Relaxed structures: ZrTi3Si4

In ZrTi3Si4, every Ti atom was replaced by Nb, Hf or W. Each began in the structure of ZrTi3Si4, and the atoms and the lattice relaxed within its symmetry.

ZrHf3Si4 (Pmm2), held on the lattice of ZrTi3Si4, relaxed in PBEsol (VASP):
{"group": "Pmm2", "cell": {"a": 3.67, "b": 7.638, "c": 4.281}, "sites": [["Hf", "1b", 0, 0.5, 0.0513], ["Hf", "1c", 0.5, 0, 0.5502], ["Hf", "1d", 0.5, 0.5, 0.551], ["Si", "2g", 0, 0.251, 0.5516], ["Si", "2h", 0.5, 0.251, 0.0499], ["Zr", "1a", 0, 0, 0.0506]]}
